Relaxed structures: TiMo2Si2C5

Biaxial strain was applied to TiMo2Si2C5 in the (0001) plane. Positive strain is tensile. Indices refer to the conventional cell of the ordered crystal (R3m). The atoms and the rest of the lattice relaxed, so that the only stress is the imposed one.

TiMo2Si2C5 (R3m), relaxed in optPBE-vdW (VASP):
{"group": "R3m", "cell": {"a": 3.186, "c": 41.071}, "sites": [["C", "3a", 0, 0, 0.005], ["C", "3a", 0, 0, 0.1269], ["C", "3a", 0, 0, 0.3994], ["C", "3a", 0, 0, 0.6015], ["C", "3a", 0, 0, 0.8638], ["Mo", "3a", 0, 0, 0.5531], ["Mo", "3a", 0, 0, 0.8157], ["Si", "3a", 0, 0, 0.0799], ["Si", "3a", 0, 0, 0.3516], ["Ti", "3a", 0, 0, 0.9532]]}

TiMo2Si2C5 (R3m), relaxed in LDA (SIESTA):
{"group": "R3m", "cell": {"a": 3.143, "c": 40.528}, "sites": [["C", "3a", 0, 0, 0.0046], ["C", "3a", 0, 0, 0.1269], ["C", "3a", 0, 0, 0.3992], ["C", "3a", 0, 0, 0.6018], ["C", "3a", 0, 0, 0.8641], ["Mo", "3a", 0, 0, 0.5533], ["Mo", "3a", 0, 0, 0.8158], ["Si", "3a", 0, 0, 0.0797], ["Si", "3a", 0, 0, 0.3513], ["Ti", "3a", 0, 0, 0.9531]]}

TiMo2Si2C5 (R3m), -2% biaxial strain in the (0001) plane, relaxed in r2SCAN (our DFT code):
{"group": "R3m", "cell": {"a": 3.105, "c": 41.26}, "sites": [["C", "3a", 0, 0, 0.1367], ["C", "3a", 0, 0, 0.3987], ["C", "3a", 0, 0, 0.6007], ["C", "3a", 0, 0, 0.8739], ["C", "3a", 0, 0, 0.9947], ["Mo", "3a", 0, 0, 0.1843], ["Mo", "3a", 0, 0, 0.4466], ["Si", "3a", 0, 0, 0.6479], ["Si", "3a", 0, 0, 0.9203], ["Ti", "3a", 0, 0, 0.0461]]}

TiMo2Si2C5 (R3m), -2% biaxial strain in the (0001) plane, relaxed in PBEsol (our DFT code):
{"group": "R3m", "cell": {"a": 3.09, "c": 41.192}, "sites": [["C", "3a", 0, 0, 0.0051], ["C", "3a", 0, 0, 0.1261], ["C", "3a", 0, 0, 0.3991], ["C", "3a", 0, 0, 0.6013], ["C", "3a", 0, 0, 0.8634], ["Mo", "3a", 0, 0, 0.5536], ["Mo", "3a", 0, 0, 0.8158], ["Si", "3a", 0, 0, 0.0797], ["Si", "3a", 0, 0, 0.3519], ["Ti", "3a", 0, 0, 0.954]]}

TiMo2Si2C5 (R3m), -2% biaxial strain in the (0001) plane, relaxed in HSE06 (our DFT code):
{"group": "R3m", "cell": {"a": 3.095, "c": 41.0}, "sites": [["C", "3a", 0, 0, 0.1366], ["C", "3a", 0, 0, 0.3988], ["C", "3a", 0, 0, 0.6006], ["C", "3a", 0, 0, 0.8734], ["C", "3a", 0, 0, 0.9949], ["Mo", "3a", 0, 0, 0.1841], ["Mo", "3a", 0, 0, 0.4468], ["Si", "3a", 0, 0, 0.6481], ["Si", "3a", 0, 0, 0.9202], ["Ti", "3a", 0, 0, 0.0464]]}

TiMo2Si2C5 (R3m), -1% biaxial strain in the (0001) plane, relaxed in r2SCAN (our DFT code):
{"group": "R3m", "cell": {"a": 3.137, "c": 40.974}, "sites": [["C", "3a", 0, 0, 0.1364], ["C", "3a", 0, 0, 0.3986], ["C", "3a", 0, 0, 0.6006], ["C", "3a", 0, 0, 0.8734], ["C", "3a", 0, 0, 0.9948], ["Mo", "3a", 0, 0, 0.1843], ["Mo", "3a", 0, 0, 0.4468], ["Si", "3a", 0, 0, 0.6481], ["Si", "3a", 0, 0, 0.9202], ["Ti", "3a", 0, 0, 0.0465]]}

TiMo2Si2C5 (R3m), -1% biaxial strain in the (0001) plane, relaxed in PBEsol (our DFT code):
{"group": "R3m", "cell": {"a": 3.121, "c": 40.884}, "sites": [["C", "3a", 0, 0, 0.1363], ["C", "3a", 0, 0, 0.3986], ["C", "3a", 0, 0, 0.6007], ["C", "3a", 0, 0, 0.8734], ["C", "3a", 0, 0, 0.995], ["Mo", "3a", 0, 0, 0.1842], ["Mo", "3a", 0, 0, 0.4466], ["Si", "3a", 0, 0, 0.6483], ["Si", "3a", 0, 0, 0.9203], ["Ti", "3a", 0, 0, 0.0465]]}

TiMo2Si2C5 (R3m), -1% biaxial strain in the (0001) plane, relaxed in HSE06 (our DFT code):
{"group": "R3m", "cell": {"a": 3.127, "c": 40.713}, "sites": [["C", "3a", 0, 0, 0.005], ["C", "3a", 0, 0, 0.127], ["C", "3a", 0, 0, 0.3995], ["C", "3a", 0, 0, 0.6013], ["C", "3a", 0, 0, 0.8637], ["Mo", "3a", 0, 0, 0.553], ["Mo", "3a", 0, 0, 0.8159], ["Si", "3a", 0, 0, 0.0798], ["Si", "3a", 0, 0, 0.3517], ["Ti", "3a", 0, 0, 0.9532]]}

TiMo2Si2C5 (R3m), +1% biaxial strain in the (0001) plane, relaxed in r2SCAN (our DFT code):
{"group": "R3m", "cell": {"a": 3.2, "c": 40.42}, "sites": [["C", "3a", 0, 0, 0.0048], ["C", "3a", 0, 0, 0.1274], ["C", "3a", 0, 0, 0.3995], ["C", "3a", 0, 0, 0.6015], ["C", "3a", 0, 0, 0.8642], ["Mo", "3a", 0, 0, 0.5527], ["Mo", "3a", 0, 0, 0.8157], ["Si", "3a", 0, 0, 0.08], ["Si", "3a", 0, 0, 0.3514], ["Ti", "3a", 0, 0, 0.9526]]}

TiMo2Si2C5 (R3m), +1% biaxial strain in the (0001) plane, relaxed in PBEsol (our DFT code):
{"group": "R3m", "cell": {"a": 3.184, "c": 40.283}, "sites": [["C", "3a", 0, 0, 0.0047], ["C", "3a", 0, 0, 0.1275], ["C", "3a", 0, 0, 0.3995], ["C", "3a", 0, 0, 0.6016], ["C", "3a", 0, 0, 0.8643], ["Mo", "3a", 0, 0, 0.553], ["Mo", "3a", 0, 0, 0.8158], ["Si", "3a", 0, 0, 0.0798], ["Si", "3a", 0, 0, 0.3512], ["Ti", "3a", 0, 0, 0.9526]]}

TiMo2Si2C5 (R3m), +1% biaxial strain in the (0001) plane, relaxed in HSE06 (our DFT code):
{"group": "R3m", "cell": {"a": 3.19, "c": 40.159}, "sites": [["C", "3a", 0, 0, 0.0046], ["C", "3a", 0, 0, 0.1279], ["C", "3a", 0, 0, 0.3996], ["C", "3a", 0, 0, 0.6014], ["C", "3a", 0, 0, 0.8643], ["Mo", "3a", 0, 0, 0.5526], ["Mo", "3a", 0, 0, 0.8159], ["Si", "3a", 0, 0, 0.08], ["Si", "3a", 0, 0, 0.3513], ["Ti", "3a", 0, 0, 0.9523]]}

TiMo2Si2C5 (R3m), +2% biaxial strain in the (0001) plane, relaxed in r2SCAN (our DFT code):
{"group": "R3m", "cell": {"a": 3.232, "c": 40.14}, "sites": [["C", "3a", 0, 0, 0.0046], ["C", "3a", 0, 0, 0.1279], ["C", "3a", 0, 0, 0.3996], ["C", "3a", 0, 0, 0.6016], ["C", "3a", 0, 0, 0.8646], ["Mo", "3a", 0, 0, 0.5525], ["Mo", "3a", 0, 0, 0.8157], ["Si", "3a", 0, 0, 0.0801], ["Si", "3a", 0, 0, 0.3512], ["Ti", "3a", 0, 0, 0.9521]]}

TiMo2Si2C5 (R3m), +2% biaxial strain in the (0001) plane, relaxed in PBEsol (our DFT code):
{"group": "R3m", "cell": {"a": 3.216, "c": 39.981}, "sites": [["C", "3a", 0, 0, 0.0045], ["C", "3a", 0, 0, 0.128], ["C", "3a", 0, 0, 0.3995], ["C", "3a", 0, 0, 0.6017], ["C", "3a", 0, 0, 0.8647], ["Mo", "3a", 0, 0, 0.5528], ["Mo", "3a", 0, 0, 0.8159], ["Si", "3a", 0, 0, 0.0799], ["Si", "3a", 0, 0, 0.3509], ["Ti", "3a", 0, 0, 0.9521]]}

TiMo2Si2C5 (R3m), +2% biaxial strain in the (0001) plane, relaxed in optPBE-vdW (VASP):
{"group": "R3m", "cell": {"a": 3.25, "c": 40.505}, "sites": [["C", "3a", 0, 0, 0.0046], ["C", "3a", 0, 0, 0.1278], ["C", "3a", 0, 0, 0.3995], ["C", "3a", 0, 0, 0.6016], ["C", "3a", 0, 0, 0.8645], ["Mo", "3a", 0, 0, 0.5527], ["Mo", "3a", 0, 0, 0.8158], ["Si", "3a", 0, 0, 0.0801], ["Si", "3a", 0, 0, 0.3512], ["Ti", "3a", 0, 0, 0.9522]]}

TiMo2Si2C5 (R3m), +2% biaxial strain in the (0001) plane, relaxed in r2SCAN+SOC (our DFT code):
{"group": "R3m", "cell": {"a": 3.232, "c": 40.142}, "sites": [["C", "3a", 0, 0, 0.0046], ["C", "3a", 0, 0, 0.1279], ["C", "3a", 0, 0, 0.3996], ["C", "3a", 0, 0, 0.6016], ["C", "3a", 0, 0, 0.8646], ["Mo", "3a", 0, 0, 0.5525], ["Mo", "3a", 0, 0, 0.8157], ["Si", "3a", 0, 0, 0.0801], ["Si", "3a", 0, 0, 0.3512], ["Ti", "3a", 0, 0, 0.9521]]}

TiMo2Si2C5 (R3m), +2% biaxial strain in the (0001) plane, relaxed in HSE06 (our DFT code):
{"group": "R3m", "cell": {"a": 3.222, "c": 39.886}, "sites": [["C", "3a", 0, 0, 0.1354], ["C", "3a", 0, 0, 0.3985], ["C", "3a", 0, 0, 0.6003], ["C", "3a", 0, 0, 0.8717], ["C", "3a", 0, 0, 0.9956], ["Mo", "3a", 0, 0, 0.184], ["Mo", "3a", 0, 0, 0.4475], ["Si", "3a", 0, 0, 0.6489], ["Si", "3a", 0, 0, 0.9199], ["Ti", "3a", 0, 0, 0.0482]]}

TiMo2Si2C5 (R3m), +2% biaxial strain in the (0001) plane, relaxed in LDA (SIESTA):
{"group": "R3m", "cell": {"a": 3.205, "c": 39.917}, "sites": [["C", "3a", 0, 0, 0.1351], ["C", "3a", 0, 0, 0.398], ["C", "3a", 0, 0, 0.6006], ["C", "3a", 0, 0, 0.8721], ["C", "3a", 0, 0, 0.9958], ["Mo", "3a", 0, 0, 0.1841], ["Mo", "3a", 0, 0, 0.4471], ["Si", "3a", 0, 0, 0.6492], ["Si", "3a", 0, 0, 0.9202], ["Ti", "3a", 0, 0, 0.0479]]}

TiMo2Si2C5 (R3m), +2% biaxial strain in the (0001) plane, other dimensions held, relaxed in r2SCAN (our DFT code):
{"group": "R3m", "cell": {"a": 3.232, "c": 40.693}, "sites": [["C", "3a", 0, 0, 0.0047], ["C", "3a", 0, 0, 0.1278], ["C", "3a", 0, 0, 0.3997], ["C", "3a", 0, 0, 0.6012], ["C", "3a", 0, 0, 0.8643], ["Mo", "3a", 0, 0, 0.5526], ["Mo", "3a", 0, 0, 0.8158], ["Si", "3a", 0, 0, 0.0802], ["Si", "3a", 0, 0, 0.3514], ["Ti", "3a", 0, 0, 0.9522]]}

TiMo2Si2C5 (R3m), +2% biaxial strain in the (0001) plane, other dimensions held, relaxed in PBEsol (our DFT code):
{"group": "R3m", "cell": {"a": 3.216, "c": 40.581}, "sites": [["C", "3a", 0, 0, 0.0045], ["C", "3a", 0, 0, 0.1279], ["C", "3a", 0, 0, 0.3996], ["C", "3a", 0, 0, 0.6013], ["C", "3a", 0, 0, 0.8644], ["Mo", "3a", 0, 0, 0.5528], ["Mo", "3a", 0, 0, 0.816], ["Si", "3a", 0, 0, 0.0801], ["Si", "3a", 0, 0, 0.3512], ["Ti", "3a", 0, 0, 0.9522]]}

TiMo2Si2C5 (R3m), +2% biaxial strain in the (0001) plane, other dimensions held, relaxed in HSE06 (our DFT code):
{"group": "R3m", "cell": {"a": 3.222, "c": 40.434}, "sites": [["C", "3a", 0, 0, 0.1356], ["C", "3a", 0, 0, 0.3988], ["C", "3a", 0, 0, 0.6003], ["C", "3a", 0, 0, 0.8717], ["C", "3a", 0, 0, 0.9955], ["Mo", "3a", 0, 0, 0.1839], ["Mo", "3a", 0, 0, 0.4476], ["Si", "3a", 0, 0, 0.6487], ["Si", "3a", 0, 0, 0.9198], ["Ti", "3a", 0, 0, 0.0481]]}
